Relaxed structures: ZrWO4

Films of ZrWO4 with (110) faces were cut to different thicknesses. Each has the bulk's composition, and bare surfaces. The in-plane lattice was held at the bulk's, and all atoms relaxed.

ZrWO4 (I41/amd), relaxed in r2SCAN+rVV10:
{"group": "I4_1/amd", "origin": 2, "cell": {"a": 4.957, "c": 10.094}, "sites": [["O", "16f", 0.2378, 0, 0], ["W", "4a", 0, 0.25, 0.875], ["Zr", "4b", 0, 0.25, 0.375]]}

The (110) surface of ZrWO4 (I41/amd), 3.5 Å film, relaxed in r2SCAN:
12
Lattice="6.1562 0.0035 0 -2.1479 5.7693 0 0 0 14.8405" pbc="T T F"
O 3.224 2.225 6.359
O 0.784 3.547 6.359
O 5.144 0.868 6.561
O -1.135 4.905 6.561
Zr 3.078 0.002 6.804
W -1.074 2.885 7.025
W 2.004 2.886 7.815
Zr 0 0 8.037
O 2.066 0.866 8.279
O 1.943 4.907 8.279
O 0.146 2.224 8.482
O 3.862 3.549 8.482

The (110) surface of ZrWO4 (I41/amd), 3.5 Å film, relaxed in PBEsol:
12
Lattice="6.1312 0 0 -2.1425 5.7446 0 0 0 14.8405" pbc="T T F"
O 3.214 2.217 6.358
O 0.774 3.528 6.358
O 5.122 0.867 6.543
O -1.133 4.878 6.543
Zr 3.066 0 6.817
W -1.071 2.872 7.033
W 1.994 2.872 7.808
Zr 0 0 8.024
O 2.056 0.867 8.298
O 1.933 4.878 8.298
O 0.149 2.217 8.483
O 3.84 3.528 8.483

The (110) surface of ZrWO4 (I41/amd), 3.5 Å film, relaxed in r2SCAN+rVV10:
12
Lattice="6.1447 0.001 0 -2.1462 5.7577 0 0 0 14.8405" pbc="T T F"
O 3.217 2.22 6.356
O 0.781 3.539 6.356
O 5.136 0.863 6.559
O -1.137 4.896 6.559
Zr 3.072 0.001 6.801
W -1.073 2.879 7.025
W 1.999 2.879 7.816
Zr 0 0 8.04
O 2.064 0.862 8.282
O 1.935 4.896 8.282
O 0.145 2.219 8.485
O 3.853 3.54 8.485

The (110) surface of ZrWO4 (I41/amd), 5.2 Å film, relaxed in r2SCAN:
18
Lattice="6.1562 0.0035 0 -2.1479 5.7693 0 0 0 16.5889" pbc="T T F"
Zr 3.078 0.002 6.596
O 5.153 1.036 6.635
O -1.145 4.737 6.635
O 3.234 2.51 6.667
O 0.775 3.263 6.667
W -1.074 2.885 7.305
O 1.828 0.93 7.833
O 2.18 4.843 7.833
Zr 0 0 8.294
W 2.004 2.886 8.294
O 0.232 2.038 8.756
O 3.776 3.735 8.756
W 3.078 0.002 9.284
O 2.787 1.866 9.922
O 1.222 3.907 9.922
O 4.838 0.582 9.954
Zr -1.074 2.885 9.993
O -0.83 5.19 9.954

The (110) surface of ZrWO4 (I41/amd), 5.2 Å film, relaxed in PBEsol:
18
Lattice="6.1312 0 0 -2.1425 5.7446 0 0 0 16.5889" pbc="T T F"
Zr 3.066 0 6.601
O 5.141 1.025 6.62
O -1.152 4.72 6.62
O 3.213 2.473 6.665
O 0.776 3.272 6.665
W -1.071 2.872 7.302
O 1.826 0.918 7.849
O 2.163 4.827 7.849
Zr 0 0 8.294
W 1.994 2.872 8.294
O 0.222 2.031 8.74
O 3.767 3.713 8.74
W 3.066 0 9.287
O 2.795 1.87 9.924
O 1.194 3.875 9.924
O 4.825 0.57 9.969
Zr -1.071 2.872 9.988
O -0.836 5.175 9.969

The (110) surface of ZrWO4 (I41/amd), 5.2 Å film, relaxed in r2SCAN+rVV10:
18
Lattice="6.1447 0.001 0 -2.1462 5.7577 0 0 0 16.5889" pbc="T T F"
Zr 3.072 0.001 6.594
O 5.145 1.03 6.633
O -1.147 4.729 6.633
O 3.225 2.502 6.665
O 0.773 3.257 6.665
W -1.073 2.879 7.305
O 1.824 0.927 7.833
O 2.174 4.832 7.833
Zr 0 0 8.294
W 1.999 2.879 8.294
O 0.231 2.033 8.756
O 3.768 3.726 8.756
W 3.072 0.001 9.284
O 2.781 1.862 9.924
O 1.217 3.896 9.924
O 4.831 0.578 9.956
Zr -1.073 2.879 9.995
O -0.833 5.181 9.956

The (110) surface of ZrWO4 (I41/amd), 7.0 Å film, relaxed in r2SCAN:
24
Lattice="6.1562 0.0035 0 -2.1479 5.7693 0 0 0 18.3373" pbc="T T F"
O 3.249 2.262 6.124
O 0.759 3.511 6.124
Zr 3.078 0.002 6.527
O 5.158 0.885 6.513
O -1.15 4.888 6.513
W -1.074 2.885 6.85
W 2.004 2.886 7.581
O 2.086 0.918 7.961
O 1.922 4.855 7.961
Zr 0 0 8.084
O 0.172 2.269 8.396
O 3.836 3.504 8.396
O 4.91 0.619 9.941
O -0.902 5.153 9.941
Zr -1.074 2.885 10.253
O 2.996 1.97 10.376
O 1.012 3.803 10.376
W 3.078 0.002 10.756
W 0 0 11.488
O -0.076 2.003 11.825
Zr 2.004 2.886 11.81
O 4.084 3.77 11.825
O 1.833 0.626 12.213
O 2.175 5.146 12.213

The (110) surface of ZrWO4 (I41/amd), 7.0 Å film, relaxed in PBEsol:
24
Lattice="6.1312 0 0 -2.1425 5.7446 0 0 0 18.3373" pbc="T T F"
O 3.244 2.26 6.15
O 0.745 3.484 6.15
Zr 3.066 0 6.547
O 5.144 0.883 6.52
O -1.155 4.861 6.52
W -1.071 2.872 6.903
W 1.994 2.872 7.596
O 2.089 0.911 7.987
O 1.899 4.833 7.987
Zr 0 0 8.107
O 0.196 2.24 8.418
O 3.793 3.504 8.418
O 4.864 0.632 9.919
O -0.876 5.113 9.919
Zr -1.071 2.872 10.231
O 2.971 1.961 10.35
O 1.018 3.783 10.35
W 3.066 0 10.741
W 0 0 11.434
O -0.084 1.989 11.817
Zr 1.994 2.872 11.79
O 4.073 3.756 11.817
O 1.816 0.612 12.188
O 2.173 5.133 12.188

The (110) surface of ZrWO4 (I41/amd), 7.0 Å film, relaxed in r2SCAN+rVV10:
24
Lattice="6.1447 0.001 0 -2.1462 5.7577 0 0 0 18.3373" pbc="T T F"
O 3.236 2.258 6.152
O 0.762 3.501 6.152
Zr 3.072 0.001 6.544
O 5.151 0.881 6.515
O -1.152 4.878 6.515
W -1.073 2.879 6.868
W 1.999 2.879 7.616
O 2.09 0.906 7.99
O 1.909 4.853 7.99
Zr 0 0 8.094
O 0.175 2.249 8.405
O 3.823 3.509 8.405
O 4.896 0.631 9.932
O -0.898 5.128 9.932
Zr -1.073 2.879 10.243
O 2.982 1.974 10.347
O 1.017 3.784 10.347
W 3.072 0.001 10.722
W 0 0 11.47
O -0.079 1.999 11.822
Zr 1.999 2.879 11.793
O 4.078 3.759 11.822
O 1.836 0.622 12.186
O 2.163 5.137 12.186
